Sr2LaNbO6 (Amm2)

This crystal was derived from Sr2ScNbO6 (Cm; itself made from BaTiO3 by substitution) by replacing Sc by La.

How was it computed?
Structure relaxed by LDA in the program VASP. Also run on that structure: TPSS (VASP). Relaxed separately: the machine-learned potential MACE-MPA-0.

Computing times, on virtual CPUs of a shared server
Method | k-points | One run
LDA (VASP) | 6×6×3 | 2.8 min on 1 CPU
TPSS (VASP) | 6×6×3 | 10 min on 1 CPU
MACE-MPA-0 | n/a | under 1 s on 1 CPU
One run is the wall time to compute the 10-atom cell from scratch, at fixed geometry with those k-points, plus any analysis of its bands, orbitals and charges, which differs between methods.

A machine-learned potential finds that this structure, once disturbed, distorts and gains at least 99 meV per atom.

What does the calculation predict?
Property | Method and value
Band gap (eV) | LDA gives 1.80, TPSS gives 2.19
Formation energy (eV/atom) | LDA gives −3.215, MACE-MPA-0 gives −3.008
Volume per atom (Å³) | LDA gives 16.72, MACE-MPA-0 gives 18.42
Harmonic-mean electron mass (m_e) | LDA gives 0.514

In LDA the gap is direct; the valence edge is mainly O p; the conduction edge is mainly O s and Sr s.

What is known of its stability?
At 0 K, MACE-MPA-0 finds it unstable, with imaginary vibration at the zone centre (down to 86i cm⁻¹).

Where are the atoms?
The crystal is orthorhombic (Amm2). Its primitive cell in extended XYZ format, in Å:
10
Lattice="3.3347 -3.1132 0.0068 3.3347 3.1132 0.0068 -0.0163 0 8.0519" pbc="T T T"
O 1.947 1.502 1.994
O 1.947 -1.502 1.994
O 3.741 0 3.714
O 1.912 1.785 6.02
O 1.912 -1.785 6.02
O 3.748 0 0.28
La 3.254 0 6.022
Sr 6.078 0 7.974
Sr 6.086 0 4.082
Nb 3.024 0 1.996

Sr has 5 O at 2.37 to 2.75 Å; La has 6 O at 2.23 to 2.39 Å; Nb has 4 O at 1.85 to 1.86 Å.